Computed properties of Y2V2AlSb (Amm2)

Y2V2AlSb was modelled from Y2Mn2AlSb (Pmn21; itself made from MnCoGe by substitution) by replacing Mn by V.

We optimised the atoms and lattice with plane-wave PBEsol in our DFT code, keeping the symmetry. We then ran PBE (GPAW) on the result. For comparison we relaxed it with the machine-learned potential SevenNet-l3i5.

Computing times, on virtual CPUs of a shared Intel Xeon (Granite Rapids) server
Method | k-points | One run
PBEsol (our DFT code) | 6×10×10 | 2 min on 4 CPUs
PBE (GPAW) | 6×10×10 | not given
SevenNet-l3i5 | n/a | under 1 s on 1 CPU
One run is the wall time to compute the 6-atom cell from scratch, at fixed geometry with those k-points, plus any analysis of its bands, orbitals and charges, which differs between methods.

Bulk Y2V2AlSb was computed with parallel spins. At its relaxed geometry under PBEsol, the lower of two antiparallel starts ends about 30 meV per magnetic atom lower, so the moment, gap and stability given are not the ground state's.

data_Y2V2AlSb
_symmetry_space_group_name_H-M 'Amm2'
_symmetry_Int_Tables_number 38
_cell_length_a 5.798
_cell_length_b 4.084
_cell_length_c 10.724
_cell_angle_alpha 90
_cell_angle_beta 90
_cell_angle_gamma 90
loop_
_atom_site_label
_atom_site_fract_x
_atom_site_fract_y
_atom_site_fract_z
Al1 0.5 0 0.3428
V1 0.2793 0 0.7528
Y1 0 0 0.4433
Y2 0.5 0 0.0505
Sb1 0 0 0.1576

Method | Formation energy (eV/atom) | Spin moment per atom (μB) | Volume per atom (Å³) | Bulk modulus (GPa)
PBEsol | −0.228 | 0.54 | 21.16 | n/a
SevenNet-l3i5 | −0.294 | n/a | 22.02 | 79
PBE | n/a | 0.58 | n/a | n/a

It has no band gap in PBEsol, and the states at the Fermi level are mainly V d and Y d. r2SCAN in our DFT code has no result, as it didn't converge within the allowed steps.

At 0 K, SevenNet-l3i5 finds it unstable, with imaginary vibration in a supercell of 48 atoms (down to 86i cm⁻¹).